YLiOTe (P3m1)

This crystal was derived from YCuOTe (P3m1; itself made from ZnO by substitution) by replacing Cu by Li.

Method
PBE: plane-wave DFT (VASP), gave the structure
MACE-MPA-0: machine-learned potential, relaxed for itself
LAK: meta-GGA DFT (VASP), at the PBE geometry
PBEsol: plane-wave DFT (GPAW), relaxed for itself

Computing times, on virtual CPUs of a shared server
Method | k-points | One run
PBE (VASP) | 11×11×6 | not given
PBEsol (GPAW) | 11×11×6 | 2 min on 2 CPUs
LAK (VASP) | 11×11×6 | not given
MACE-MPA-0 | n/a | under 1 s on 1 CPU
One run is the wall time to compute the 4-atom cell from scratch, at fixed geometry with those k-points, plus any analysis of its bands, orbitals and charges, which differs between methods.

Spin-orbit coupling is left out of the properties listed below, though the crystal holds Te. In PBE, the conduction edge lies off the points of symmetry and was only roughly located, which at times puts the electron mass 10% or more off.

Properties
Property | PBE | MACE-MPA-0 | LAK | PBEsol
Band gap (eV) | 0.32 | n/a | 0.57 | 0.13
Formation energy (eV/atom) | −1.877 | −1.930 | n/a | −1.859
Volume per atom (Å³) | 21.53 | 21.20 | n/a | 20.76
Harmonic-mean electron mass (m_e) | 0.896 | n/a | 0.838 | n/a
Harmonic-mean hole mass (m_e) | 0.35 | n/a | 0.40 | n/a

In PBE the gap is indirect; the valence edge is mainly Te p; the conduction edge is mainly Y d.

Stability
At 0 K, MACE-MPA-0 finds it unstable against strain.

Structure
{"space_group": "P3m1 (No. 156)", "abc_angstrom": [4.055, 4.055, 6.047], "angles": [90, 90, 120], "sites": [["O", "1b", 0.3333, 0.6667, 0.8851], ["Li", "1b", 0.3333, 0.6667, 0.5659], ["Y", "1a", 0, 0, 0.907], ["Te", "1a", 0, 0, 0.4026]]}